Relaxed structures: AgCu2

Films of AgCu2 with (110) faces were cut to different thicknesses. Each has the bulk's composition, and bare surfaces. Indices refer to the conventional cell of the ordered crystal (I4/mmm). On the cubic axes of the simpler crystal in which Cu and Ag aren't told apart, (110) is of the type {100}. The in-plane lattice was held at the bulk's, and all atoms relaxed.

AgCu2 (I4/mmm), relaxed in vdW-DF-C09 (SIESTA):
{"group": "I4/mmm", "cell": {"a": 2.754, "c": 10.446}, "sites": [["Ag", "2a", 0, 0, 0], ["Cu", "4e", 0, 0, 0.3224]]}

The (110) surface of AgCu2 (I4/mmm), 3.8 Å film, relaxed in r2SCAN (VASP):
6
Lattice="5.6919 -0.0569 0 -1.2903 3.6661 0 0 0 14.9127" pbc="T T F"
Ag -0.645 1.833 6.397
Cu 1.758 0.619 6.606
Cu 2.644 2.991 6.606
Cu 3.289 1.158 8.307
Cu 1.113 2.452 8.307
Ag 0 0 8.516

The (110) surface of AgCu2 (I4/mmm), 3.8 Å film, relaxed in PBEsol (GPAW):
6
Lattice="5.6694 -0.0521 0 -1.2823 3.6435 0 0 0 14.9127" pbc="T T F"
Ag -0.641 1.822 6.408
Cu 1.739 0.612 6.606
Cu 2.648 2.979 6.606
Cu 3.289 1.158 8.307
Cu 1.098 2.434 8.307
Ag 0 0 8.504

The (110) surface of AgCu2 (I4/mmm), 3.8 Å film, relaxed in vdW-DF-C09 (SIESTA):
6
Lattice="5.5741 -0.1026 0 -1.293 3.6737 0 0 0 14.9127" pbc="T T F"
Ag -0.646 1.837 6.368
Cu 1.716 0.604 6.589
Cu 2.565 2.967 6.589
Cu 3.212 1.13 8.324
Cu 1.069 2.441 8.324
Ag 0 0 8.545

The (110) surface of AgCu2 (I4/mmm), 5.7 Å film, relaxed in r2SCAN (VASP):
9
Lattice="5.6919 -0.0569 0 -1.2903 3.6661 0 0 0 16.8255" pbc="T T F"
Ag -0.645 1.833 6.348
Cu 1.801 0.634 6.611
Cu 2.601 2.975 6.611
Ag 0 0 8.413
Cu 3.322 1.169 8.413
Cu 1.079 2.44 8.413
Cu 1.801 0.634 10.215
Cu 2.601 2.975 10.215
Ag -0.645 1.833 10.478

The (110) surface of AgCu2 (I4/mmm), 5.7 Å film, relaxed in PBEsol (GPAW):
9
Lattice="5.6694 -0.0521 0 -1.2823 3.6435 0 0 0 16.8255" pbc="T T F"
Ag -0.641 1.822 6.377
Cu 1.78 0.626 6.613
Cu 2.607 2.965 6.613
Ag 0 0 8.413
Cu 3.313 1.166 8.413
Cu 1.074 2.425 8.413
Cu 1.78 0.626 10.213
Cu 2.607 2.965 10.213
Ag -0.641 1.822 10.449

The (110) surface of AgCu2 (I4/mmm), 5.7 Å film, relaxed in vdW-DF-C09 (SIESTA):
9
Lattice="5.5741 -0.1026 0 -1.293 3.6737 0 0 0 16.8255" pbc="T T F"
Ag -0.646 1.837 6.336
Cu 1.76 0.619 6.588
Cu 2.521 2.952 6.588
Ag 0 0 8.413
Cu 3.242 1.141 8.413
Cu 1.039 2.43 8.413
Cu 1.76 0.619 10.238
Cu 2.521 2.952 10.238
Ag -0.646 1.837 10.489

The (110) surface of AgCu2 (I4/mmm), 7.7 Å film, relaxed in r2SCAN (VASP):
12
Lattice="5.6919 -0.0569 0 -1.2903 3.6661 0 0 0 18.7382" pbc="T T F"
Ag -0.645 1.833 6.34
Cu 1.805 0.635 6.6
Cu 2.597 2.974 6.6
Ag 0 0 8.368
Cu 3.288 1.157 8.414
Cu 1.114 2.452 8.414
Cu 1.759 0.619 10.324
Cu 2.643 2.99 10.324
Ag -0.645 1.833 10.37
Cu 3.242 1.141 12.138
Cu 1.16 2.468 12.138
Ag 0 0 12.399

The (110) surface of AgCu2 (I4/mmm), 7.7 Å film, relaxed in PBEsol (GPAW):
12
Lattice="5.6694 -0.0521 0 -1.2823 3.6435 0 0 0 18.7382" pbc="T T F"
Ag -0.641 1.822 6.376
Cu 1.783 0.628 6.607
Cu 2.604 2.964 6.607
Ag 0 0 8.378
Cu 3.284 1.156 8.416
Cu 1.103 2.436 8.416
Cu 1.744 0.614 10.322
Cu 2.643 2.978 10.322
Ag -0.641 1.822 10.36
Cu 3.245 1.142 12.131
Cu 1.142 2.449 12.131
Ag 0 0 12.363

The (110) surface of AgCu2 (I4/mmm), 7.7 Å film, relaxed in vdW-DF-C09 (SIESTA):
12
Lattice="5.5741 -0.1026 0 -1.293 3.6737 0 0 0 18.7382" pbc="T T F"
Ag -0.646 1.837 6.325
Cu 1.764 0.621 6.557
Cu 2.517 2.95 6.557
Ag 0 0 8.37
Cu 3.206 1.128 8.407
Cu 1.075 2.443 8.407
Cu 1.722 0.606 10.331
Cu 2.559 2.965 10.331
Ag -0.646 1.837 10.368
Cu 3.164 1.113 12.182
Cu 1.118 2.458 12.182
Ag 0 0 12.413

The (110) surface of AgCu2 (I4/mmm), 9.6 Å film, relaxed in vdW-DF-C09 (SIESTA):
15
Lattice="5.5741 -0.1026 0 -1.293 3.6737 0 0 0 20.651" pbc="T T F"
Ag -0.646 1.837 6.321
Cu 1.758 0.619 6.543
Cu 2.523 2.952 6.543
Ag 0 0 8.364
Cu 3.203 1.127 8.385
Cu 1.078 2.444 8.385
Cu 1.752 0.617 10.325
Ag -0.646 1.837 10.325
Cu 2.529 2.955 10.325
Ag 0 0 12.287
Cu 3.203 1.127 12.266
Cu 1.078 2.444 12.266
Cu 1.758 0.619 14.108
Cu 2.523 2.952 14.108
Ag -0.646 1.837 14.33
